Relaxed structures: Hf2IrAl3

One point defect at a time was put into Hf2IrAl3: Al vacancy; Al-on-Ir antisite. The perfect cell has 36 atoms. Its lattice was held, and the atoms relaxed.

Hf2IrAl3 (P63/mmc), relaxed in PBEsol (VASP):
{"group": "P6_3/mmc", "cell": {"a": 5.209, "c": 8.363}, "sites": [["Al", "6h", 0.1682, 0.3365, 0.75], ["Hf", "4f", "1/3", "2/3", 0.0641], ["Ir", "2a", 0, 0, 0]]}

A neutral Al vacancy in Hf2IrAl3 (P63/mmc), 36-atom cell, relaxed in r2SCAN (VASP):
{"group": "Amm2", "cell": {"a": 8.407, "b": 15.661, "c": 9.042}, "sites": [["Al", "2b", 0.5, 0, 0.5024], ["Al", "4d", 0, 0.0817, 0.4009], ["Al", "4d", 0, 0.0825, 0.9275], ["Al", "4d", 0, 0.1625, 0.6643], ["Al", "4d", 0, 0.2487, 0.4171], ["Al", "4e", 0.5, 0.0822, 0.7507], ["Al", "4e", 0.5, 0.0849, 0.2495], ["Al", "4e", 0.5, 0.1669, 0.0013], ["Al", "4e", 0.5, 0.25, 0.2488], ["Hf", "4c", 0.188, 0, 0.6712], ["Hf", "4c", 0.306, 0, 0.0096], ["Hf", "8f", 0.19, 0.1689, 0.1661], ["Hf", "8f", 0.3097, 0.1651, 0.4996], ["Ir", "4c", 0.255, 0, 0.3296], ["Ir", "8f", 0.2503, 0.167, 0.8322]]}

A neutral Al vacancy in Hf2IrAl3 (P63/mmc), 36-atom cell, relaxed in PBEsol (VASP):
{"group": "Amm2", "cell": {"a": 8.363, "b": 15.628, "c": 9.023}, "sites": [["Al", "2b", 0.5, 0, 0.4979], ["Al", "4d", 0, 0.0819, 0.6014], ["Al", "4d", 0, 0.0824, 0.0701], ["Al", "4d", 0, 0.162, 0.3359], ["Al", "4d", 0, 0.2487, 0.583], ["Al", "4e", 0.5, 0.0822, 0.2497], ["Al", "4e", 0.5, 0.0853, 0.7502], ["Al", "4e", 0.5, 0.167, 0.9985], ["Al", "4e", 0.5, 0.2499, 0.2511], ["Hf", "4c", 0.188, 0, 0.3285], ["Hf", "4c", 0.3054, 0, 0.9902], ["Hf", "8f", 0.1902, 0.1693, 0.8341], ["Hf", "8f", 0.3095, 0.165, 0.5005], ["Ir", "4c", 0.2547, 0, 0.6714], ["Ir", "8f", 0.2501, 0.1664, 0.1672]]}

A neutral Al-on-Ir antisite in Hf2IrAl3 (P63/mmc), 36-atom cell, relaxed in r2SCAN (VASP):
{"group": "P-31m", "cell": {"a": 9.042, "c": 8.407}, "sites": [["Al", "1a", 0, 0, 0], ["Al", "6k", 0, 0.1715, 0.7418], ["Al", "12l", 0.1657, 0.4997, 0.7504], ["Hf", "6k", 0, 0.3338, 0.0655], ["Hf", "6k", 0, 0.3339, 0.434], ["Ir", "1b", 0, 0, 0.5], ["Ir", "2c", "1/3", "2/3", 0], ["Ir", "2d", "1/3", "2/3", 0.5]]}

A neutral Al-on-Ir antisite in Hf2IrAl3 (P63/mmc), 36-atom cell, relaxed in PBEsol (VASP):
{"group": "P-31m", "cell": {"a": 9.023, "c": 8.363}, "sites": [["Al", "1a", 0, 0, 0], ["Al", "6k", 0, 0.1717, 0.2586], ["Al", "12l", 0.1655, 0.4994, 0.2497], ["Hf", "6k", 0, 0.334, 0.5659], ["Hf", "6k", 0, 0.3342, 0.9349], ["Ir", "1b", 0, 0, 0.5], ["Ir", "2c", "1/3", "2/3", 0], ["Ir", "2d", "1/3", "2/3", 0.5]]}
